Relaxed structures: TaAl3

In TaAl3, a fraction x of the Al atoms was replaced by Co. Every composition used one cell of 8 atoms with 6 of these sites, and the atoms and the lattice relaxed.

Ta2Al5Co (Cmmm), spin-polarized, not the ground state, relaxed in PBEsol:
{"group": "Cmmm", "cell": {"a": 5.365, "b": 8.404, "c": 5.373}, "sites": [["Al", "2b", 0, 0.5, 0], ["Al", "8m", 0.25, 0.25, 0.2543], ["Co", "2d", 0, 0, 0.5], ["Ta", "2a", 0, 0, 0], ["Ta", "2c", 0, 0.5, 0.5]]}

Ta2Al3Co3 (C222), spin-polarized, unstable to distortion according to a learned potential, relaxed in PBEsol:
{"group": "C222", "cell": {"a": 5.282, "b": 7.831, "c": 5.234}, "sites": [["Al", "2a", 0, 0, 0], ["Al", "2b", 0, 0.5, 0], ["Al", "2c", 0, 0.5, 0.5], ["Co", "2d", 0, 0, 0.5], ["Co", "4k", 0.25, 0.25, 0.2208], ["Ta", "4k", 0.25, 0.25, 0.7144]]}

Ta2AlCo5 (C222), spin-polarized, relaxed in PBEsol:
{"group": "C222", "cell": {"a": 5.042, "b": 7.667, "c": 5.059}, "sites": [["Al", "2a", 0, 0, 0], ["Co", "2b", 0, 0.5, 0], ["Co", "2c", 0, 0.5, 0.5], ["Co", "2d", 0, 0, 0.5], ["Co", "4k", 0.25, 0.25, 0.2175], ["Ta", "4k", 0.25, 0.25, 0.7101]]}

TaCo3 (Fmmm), spin-polarized, relaxed in r2SCAN:
{"group": "Fmmm", "cell": {"a": 5.101, "b": 5.101, "c": 7.444}, "sites": [["Co", "4b", 0, 0, 0.5], ["Co", "8f", 0.25, 0.25, 0.25], ["Ta", "4a", 0, 0, 0]]}

TaCo3 (started in Fmmm), spin-polarized, relaxed in PBEsol:
{"group": "I4/mmm", "cell": {"a": 3.6, "c": 7.263}, "sites": [["Co", "2b", 0, 0, 0.5], ["Co", "4d", 0, 0.5, 0.25], ["Ta", "2a", 0, 0, 0]]}

TaCo3 (started in Fmmm), spin-polarized, relaxed in HSE06 (doubtful):
{"group": "I4/mmm", "cell": {"a": 3.606, "c": 7.877}, "sites": [["Co", "2b", 0, 0, 0.5], ["Co", "4d", 0, 0.5, 0.25], ["Ta", "2a", 0, 0, 0]]}
